Relaxed structures: RhTaO4

Films of RhTaO4 with (001) faces were cut to different thicknesses. Each has the bulk's composition, and bare surfaces. Indices refer to the conventional cell of the ordered crystal (P2/c). The in-plane lattice was held at the bulk's, and all atoms relaxed.

RhTaO4 (P2/c), relaxed in PBEsol:
{"group": "P2/c", "cell": {"a": 4.49, "b": 5.685, "c": 5.116, "beta": 90.5}, "sites": [["O", "4g", 0.2327, 0.1165, 0.4165], ["O", "4g", 0.2715, 0.3891, 0.9224], ["Rh", "2e", 0, 0.1435, 0.75], ["Ta", "2f", 0.5, 0.3358, 0.25]]}

RhTaO4 (P2/c), relaxed in r2SCAN+rVV10:
{"group": "P2/c", "cell": {"a": 4.516, "b": 5.684, "c": 5.113, "beta": 90.43}, "sites": [["O", "4g", 0.2344, 0.1162, 0.4152], ["O", "4g", 0.2725, 0.3903, 0.924], ["Rh", "2e", 0, 0.1447, 0.75], ["Ta", "2f", 0.5, 0.3346, 0.25]]}

The (001) surface of RhTaO4 (P2/c), 5.1 Å film, relaxed in HSE06:
12
Lattice="4.5548 0 0 0 5.6547 0 0 0 17.3216" pbc="T T F"
O 3.436 2.448 6.608
O 3.071 5.272 6.585
Rh 4.358 0.87 7.396
Ta 2.512 3.786 7.48
O 1.237 2.121 8.142
O 0.817 4.884 8.114
O 3.646 0.771 9.208
O 3.227 3.533 9.18
Ta 1.952 1.869 9.842
Rh 0.106 4.785 9.926
O 1.393 0.383 10.737
O 1.028 3.206 10.714

The (001) surface of RhTaO4 (P2/c), 5.1 Å film, relaxed in PBEsol:
12
Lattice="4.49 0 0 0 5.685 0 0 0 17.3216" pbc="T T F"
O 3.069 5.26 6.543
O 3.364 2.416 6.588
Rh 4.28 0.866 7.387
Ta 2.47 3.79 7.47
O 0.833 4.953 8.102
O 1.171 2.146 8.163
O 3.567 0.732 9.219
O 3.229 3.539 9.158
Ta 1.931 1.895 9.851
Rh 0.121 4.819 9.934
O 1.036 3.269 10.734
O 1.331 0.425 10.779

The (001) surface of RhTaO4 (P2/c), 5.1 Å film, relaxed in r2SCAN:
12
Lattice="4.5428 0 0 0 5.6882 0 0 0 17.3216" pbc="T T F"
O 3.419 2.454 6.589
O 3.068 5.288 6.563
Rh 4.338 0.875 7.386
Ta 2.504 3.803 7.474
O 1.218 2.144 8.15
O 0.829 4.927 8.106
O 3.623 0.761 9.216
O 3.234 3.545 9.172
Ta 1.948 1.886 9.848
Rh 0.114 4.813 9.935
O 1.033 3.235 10.733
O 1.385 0.4 10.758

The (001) surface of RhTaO4 (P2/c), 5.1 Å film, relaxed in r2SCAN+rVV10:
12
Lattice="4.5162 0 0 0 5.6844 0 0 0 17.3216" pbc="T T F"
O 3.41 2.456 6.585
O 3.038 5.292 6.559
Rh 4.313 0.875 7.384
Ta 2.491 3.801 7.476
O 1.212 2.145 8.143
O 0.817 4.918 8.105
O 3.609 0.766 9.216
O 3.214 3.54 9.178
Ta 1.935 1.883 9.846
Rh 0.113 4.81 9.938
O 1.017 3.228 10.736
O 1.388 0.392 10.762

The (001) surface of RhTaO4 (P2/c), 7.7 Å film, relaxed in HSE06:
18
Lattice="4.5548 0 0 0 5.6547 0 0 0 19.8793" pbc="T T F"
O 3.344 2.358 6.603
O 3.166 5.163 6.585
Rh 4.377 0.829 7.394
Ta 2.435 3.729 7.459
O 0.862 4.879 8.112
O 1.219 2.128 8.302
O 3.442 0.598 9.077
O 3.268 3.448 9.127
Ta 2.221 1.822 9.94
Rh 4.498 4.802 9.94
O 0.999 0.598 10.803
O 1.173 3.448 10.752
O 3.222 2.128 11.577
O 3.58 4.879 11.767
Ta 2.007 3.729 12.421
Rh 0.064 0.829 12.485
O 1.097 2.358 13.277
O 1.275 5.163 13.294

The (001) surface of RhTaO4 (P2/c), 7.7 Å film, relaxed in PBEsol:
18
Lattice="4.49 0 0 0 5.685 0 0 0 19.8793" pbc="T T F"
O 3.353 2.368 6.588
O 3.139 5.183 6.582
Rh 4.322 0.844 7.388
Ta 2.393 3.737 7.443
O 0.861 4.92 8.116
O 1.188 2.142 8.278
O 3.386 0.584 9.086
O 3.24 3.464 9.116
Ta 2.189 1.851 9.94
Rh 4.434 4.836 9.94
O 0.992 0.584 10.793
O 1.138 3.464 10.763
O 3.19 2.142 11.601
O 3.518 4.92 11.763
Ta 1.986 3.737 12.436
Rh 0.056 0.844 12.491
O 1.025 2.368 13.291
O 1.239 5.183 13.298

The (001) surface of RhTaO4 (P2/c), 7.7 Å film, relaxed in r2SCAN:
18
Lattice="4.5428 0 0 0 5.6882 0 0 0 19.8793" pbc="T T F"
O 3.343 2.375 6.578
O 3.154 5.189 6.568
Rh 4.36 0.842 7.38
Ta 2.423 3.749 7.446
O 0.863 4.909 8.101
O 1.209 2.144 8.295
O 3.424 0.593 9.077
O 3.266 3.463 9.116
Ta 2.215 1.841 9.94
Rh 4.486 4.833 9.94
O 1.006 0.593 10.802
O 1.163 3.463 10.763
O 3.221 2.144 11.584
O 3.566 4.909 11.778
Ta 2.007 3.749 12.433
Rh 0.07 0.842 12.499
O 1.086 2.375 13.301
O 1.276 5.189 13.311

The (001) surface of RhTaO4 (P2/c), 7.7 Å film, relaxed in r2SCAN+rVV10:
18
Lattice="4.5162 0 0 0 5.6844 0 0 0 19.8793" pbc="T T F"
O 3.332 2.374 6.577
O 3.133 5.188 6.563
Rh 4.338 0.842 7.38
Ta 2.41 3.746 7.447
O 0.859 4.905 8.106
O 1.197 2.146 8.295
O 3.402 0.59 9.075
O 3.253 3.457 9.117
Ta 2.202 1.841 9.94
Rh 4.46 4.829 9.94
O 1.002 0.59 10.805
O 1.151 3.457 10.763
O 3.206 2.146 11.585
O 3.544 4.905 11.774
Ta 1.994 3.746 12.433
Rh 0.066 0.842 12.5
O 1.071 2.374 13.303
O 1.271 5.188 13.316

The (001) surface of RhTaO4 (P2/c), 10.2 Å film, relaxed in HSE06:
24
Lattice="4.5548 0 0 0 5.6547 0 0 0 22.4371" pbc="T T F"
O 3.315 2.404 6.595
O 3.156 5.222 6.564
Rh 4.348 0.886 7.397
Ta 2.438 3.793 7.453
O 0.857 4.935 8.118
O 1.188 2.188 8.289
O 3.422 0.66 9.091
O 3.26 3.504 9.108
Ta 2.1 1.903 9.937
Rh 4.495 4.851 9.914
O 0.984 0.649 10.779
O 1.192 3.459 10.824
O 3.226 2.196 11.613
O 3.434 5.006 11.658
Rh 4.478 0.804 12.523
Ta 2.319 3.752 12.5
O 1.158 2.151 13.329
O 0.996 4.994 13.347
O 3.231 3.466 14.148
O 3.561 0.72 14.319
Ta 1.98 1.862 14.984
Rh 0.07 4.769 15.04
O 1.103 3.251 15.842
O 1.262 0.432 15.873

The (001) surface of RhTaO4 (P2/c), 10.2 Å film, relaxed in PBEsol:
24
Lattice="4.49 0 0 0 5.685 0 0 0 22.4371" pbc="T T F"
O 3.127 5.244 6.543
O 3.315 2.412 6.573
Rh 4.292 0.897 7.384
Ta 2.407 3.805 7.437
O 0.857 4.972 8.117
O 1.161 2.201 8.26
O 3.365 0.642 9.082
O 3.242 3.509 9.096
Ta 2.074 1.928 9.928
Rh 4.429 4.88 9.914
O 0.961 0.659 10.78
O 1.16 3.483 10.818
O 3.195 2.202 11.619
O 3.394 5.026 11.657
Rh 4.417 0.805 12.523
Ta 2.282 3.757 12.509
O 1.114 2.176 13.341
O 0.991 5.043 13.355
O 3.195 3.484 14.177
O 3.499 0.713 14.32
Ta 1.949 1.88 15
Rh 0.064 4.788 15.054
O 1.229 0.441 15.894
O 1.041 3.273 15.864

The (001) surface of RhTaO4 (P2/c), 10.2 Å film, relaxed in r2SCAN:
24
Lattice="4.5428 0 0 0 5.6882 0 0 0 22.4371" pbc="T T F"
O 3.144 5.247 6.537
O 3.312 2.42 6.565
Rh 4.33 0.897 7.377
Ta 2.428 3.814 7.434
O 0.86 4.967 8.105
O 1.175 2.206 8.275
O 3.4 0.656 9.082
O 3.259 3.516 9.091
Ta 2.09 1.923 9.93
Rh 4.48 4.88 9.908
O 0.985 0.655 10.774
O 1.182 3.477 10.825
O 3.225 2.211 11.612
O 3.422 5.034 11.663
Rh 4.47 0.809 12.529
Ta 2.316 3.765 12.508
O 1.148 2.172 13.346
O 1.007 5.032 13.355
O 3.232 3.482 14.162
O 3.546 0.721 14.333
Ta 1.979 1.875 15.003
Rh 0.077 4.791 15.06
O 1.263 0.441 15.9
O 1.095 3.268 15.873

The (001) surface of RhTaO4 (P2/c), 10.2 Å film, relaxed in r2SCAN+rVV10:
24
Lattice="4.5162 0 0 0 5.6844 0 0 0 22.4371" pbc="T T F"
O 3.126 5.245 6.535
O 3.304 2.417 6.565
Rh 4.311 0.895 7.379
Ta 2.417 3.81 7.437
O 0.86 4.962 8.111
O 1.167 2.208 8.275
O 3.38 0.651 9.082
O 3.247 3.508 9.095
Ta 2.084 1.921 9.93
Rh 4.456 4.874 9.912
O 0.981 0.652 10.778
O 1.169 3.473 10.827
O 3.212 2.211 11.61
O 3.4 5.032 11.66
Rh 4.442 0.81 12.525
Ta 2.297 3.763 12.507
O 1.134 2.177 13.342
O 1.001 5.033 13.355
O 3.214 3.476 14.162
O 3.521 0.722 14.326
Ta 1.964 1.875 15
Rh 0.07 4.789 15.058
O 1.255 0.439 15.902
O 1.077 3.267 15.872
